Relaxed structures: TiZnGa

In TiZnGa, every Ti atom was replaced by V, Nb or Hf. Each began in the structure of TiZnGa, and the atoms and the lattice relaxed within its symmetry.

TiZnGa (P63/mmc), relaxed in r2SCAN+D3(BJ):
{"group": "P6_3/mmc", "cell": {"a": 4.178, "c": 5.857}, "sites": [["Ga", "2d", "1/3", "2/3", 0.75], ["Ti", "2a", 0, 0, 0], ["Zn", "2c", "1/3", "2/3", 0.25]]}

VZnGa (P63/mmc), spin-polarized, relaxed in r2SCAN:
{"group": "P6_3/mmc", "cell": {"a": 4.234, "c": 5.516}, "sites": [["Ga", "2d", "1/3", "2/3", 0.75], ["V", "2a", 0, 0, 0], ["Zn", "2c", "1/3", "2/3", 0.25]]}

VZnGa (P63/mmc), spin-polarized, relaxed in r2SCAN+D3(BJ):
{"group": "P6_3/mmc", "cell": {"a": 4.203, "c": 5.467}, "sites": [["Ga", "2d", "1/3", "2/3", 0.75], ["V", "2a", 0, 0, 0], ["Zn", "2c", "1/3", "2/3", 0.25]]}

NbZnGa (P63/mmc), unstable to distortion according to a learned potential, relaxed in PBEsol:
{"group": "P6_3/mmc", "cell": {"a": 4.207, "c": 5.964}, "sites": [["Ga", "2d", "1/3", "2/3", 0.75], ["Nb", "2a", 0, 0, 0], ["Zn", "2c", "1/3", "2/3", 0.25]]}

NbZnGa (P63/mmc), unstable to distortion according to a learned potential, relaxed in r2SCAN+D3(BJ):
{"group": "P6_3/mmc", "cell": {"a": 4.186, "c": 6.021}, "sites": [["Ga", "2d", "1/3", "2/3", 0.75], ["Nb", "2a", 0, 0, 0], ["Zn", "2c", "1/3", "2/3", 0.25]]}

HfZnGa (P63/mmc), relaxed in PBEsol:
{"group": "P6_3/mmc", "cell": {"a": 4.237, "c": 6.29}, "sites": [["Ga", "2d", "1/3", "2/3", 0.75], ["Hf", "2a", 0, 0, 0], ["Zn", "2c", "1/3", "2/3", 0.25]]}

HfZnGa (P63/mmc), relaxed in r2SCAN+D3(BJ):
{"group": "P6_3/mmc", "cell": {"a": 4.228, "c": 6.325}, "sites": [["Ga", "2d", "1/3", "2/3", 0.75], ["Hf", "2a", 0, 0, 0], ["Zn", "2c", "1/3", "2/3", 0.25]]}

HfZnGa (P63/mmc), held on the lattice of TiZnGa, relaxed in r2SCAN:
{"group": "P6_3/mmc", "cell": {"a": 4.203, "c": 5.905}, "sites": [["Ga", "2d", "1/3", "2/3", 0.75], ["Hf", "2a", 0, 0, 0], ["Zn", "2c", "1/3", "2/3", 0.25]]}

HfZnGa (P63/mmc), held on the lattice of TiZnGa, relaxed in PBEsol:
{"group": "P6_3/mmc", "cell": {"a": 4.183, "c": 5.861}, "sites": [["Ga", "2d", "1/3", "2/3", 0.75], ["Hf", "2a", 0, 0, 0], ["Zn", "2c", "1/3", "2/3", 0.25]]}

HfZnGa (P63/mmc), held on the lattice of TiZnGa, relaxed in r2SCAN+D3(BJ):
{"group": "P6_3/mmc", "cell": {"a": 4.178, "c": 5.859}, "sites": [["Ga", "2d", "1/3", "2/3", 0.75], ["Hf", "2a", 0, 0, 0], ["Zn", "2c", "1/3", "2/3", 0.25]]}
